Hexagonal Y3Ir2Ag3 from first principles

Y3Ir2Ag3 was derived from Y3Rh2Ag3 (P-62m) by replacing Rh by Ir.

Method
We optimised the atoms and lattice with plane-wave r2SCAN in VASP, keeping the symmetry. For comparison we relaxed it with PBEsol (VASP) and the machine-learned potential PET-OMat-S.

Computing times, on virtual CPUs of a shared Intel Xeon server
Method | k-points | One run
r2SCAN (VASP) | 6×6×10 | 3.9 min on 4 CPUs
PBEsol (VASP) | 6×6×10 | 3 min on 1 CPU
PET-OMat-S | n/a | under 1 s on 1 CPU
One run is the wall time to compute the 8-atom cell from scratch, at fixed geometry with those k-points, plus any analysis of its bands, orbitals and charges, which differs between methods.

The density of states is a broadened average over interpolated bands, and can be 20% or more from the value at the Fermi level itself.

Structure
The crystal is hexagonal (P-62m). Its primitive cell in extended XYZ format, in Å:
8
Lattice="7.2855 0 0 -3.6427 6.3094 0 0 0 3.7117" pbc="T T T"
Y 3.015 0 0
Y 2.135 3.698 0
Y -1.508 2.611 0
Ir 0 4.206 1.856
Ir 3.643 2.103 1.856
Ag 5.638 0 1.856
Ag 0.824 1.426 1.856
Ag -2.819 4.883 1.856

Stability
At 0 K, PET-OMat-S finds no imaginary vibration in a supercell of 16 atoms.

Properties
Method | Formation energy (eV/atom) | Volume per atom (Å³) | Bulk modulus (GPa) | Density of states at E_F (states/eV per atom)
r2SCAN | −0.579 | 21.33 | n/a | 0.33
PBEsol | −0.507 | 20.62 | n/a | 0.35
PET-OMat-S | −0.548 | 21.69 | 90 | n/a

It has no band gap in r2SCAN.